Crystal record: KScMnCl6 (P312)

This crystal was built from KScCoCl6 (P312) by replacing Co by Mn.

We optimised the atoms and lattice with plane-wave r2SCAN in our DFT code, keeping the symmetry. We then ran G0W0@HSE06 (VASP) on the result. For comparison we relaxed it with PBEsol (our DFT code).

Computing times, on virtual CPUs of a shared Intel Xeon server
Method | k-points | One run
r2SCAN (our DFT code) | 5×5×4 | 92 s on 2 CPUs
PBEsol (our DFT code) | 5×5×4 | 2 min on 1 CPU
MS-B86bl (VASP) | 5×5×4 | not given
r2SCAN+rVV10 (our DFT code) | 5×5×4 | 2.7 min on 1 CPU
HSE06 (Quantum ESPRESSO) | 3×3×2 | not given
G0W0@HSE06 (VASP) | 2×2×2 | not given
evGW0@r2SCAN (VASP) | 2×2×2 | not given
PBEsol+DMFT (w2dynamics) | 6×6×6 | not given
One run is the wall time to compute the 9-atom cell from scratch, at fixed geometry with those k-points, plus any analysis of its bands, orbitals and charges, which differs between methods. DMFT's k-points and times are for primitive cells, which can have fewer atoms, and one run covers its bands and all the iterations of its loop.

The G0W0@HSE06 gap is rough, as its basis and k-mesh aren't fully converged. The formation energy's elemental references include antiferromagnetic fcc Mn. Bulk KScMnCl6 was computed with parallel spins. At its relaxed geometry under PBEsol, the lower of two antiparallel starts ends within 15 meV per magnetic atom, so the true order is left open.

Band gap (eV): r2SCAN gives 3.06, G0W0@HSE06 gives 6.81, PBEsol gives 2.12
Formation energy (eV/atom): r2SCAN gives −2.165, PBEsol gives −1.809
Spin moment per atom (μB): r2SCAN gives 0.56, PBEsol gives 0.56
Volume per atom (Å³): r2SCAN gives 28.26, PBEsol gives 27.64

In r2SCAN the valence edge is mainly Cl p and Mn d. The self-consistent evGW0@r2SCAN in the program VASP gives a band gap of 6.65 eV. The hybrid HISS in our DFT code has no result, as its electronic state failed the program's own checks. Dynamical mean-field theory (PBEsol+DMFT in w2dynamics; U = 6.8 eV and J = 0.76 eV on Mn d; a static U of 4 eV on Cl p) describes the paramagnet at 600 K. Such results depend on U and J, and a gap is typically 0.6 eV off. The paramagnet is an insulator, whose states are 46% Mn d just below the gap and 0% just above. It has a gap of about 3.3 eV and unscreened d moments of up to 4.9 μB.

At 0 K, r2SCAN finds no imaginary vibration at the zone centre.

The crystal is trigonal (P312). Its primitive cell in fractional coordinates:
a, b, c = 6.534, 6.534, 6.877 Å; α, β, γ = 90°, 90°, 120°
Cl 0.9957 0.3678 0.7082
Cl 0.6322 0.6279 0.7082
Cl 0.3721 0.0043 0.7082
Cl 0.6322 0.0043 0.2918
Cl 0.3721 0.3678 0.2918
Cl 0.9957 0.6279 0.2918
K 0 0 0
Sc 0.6667 0.3333 0.5
Mn 0.3333 0.6667 0.5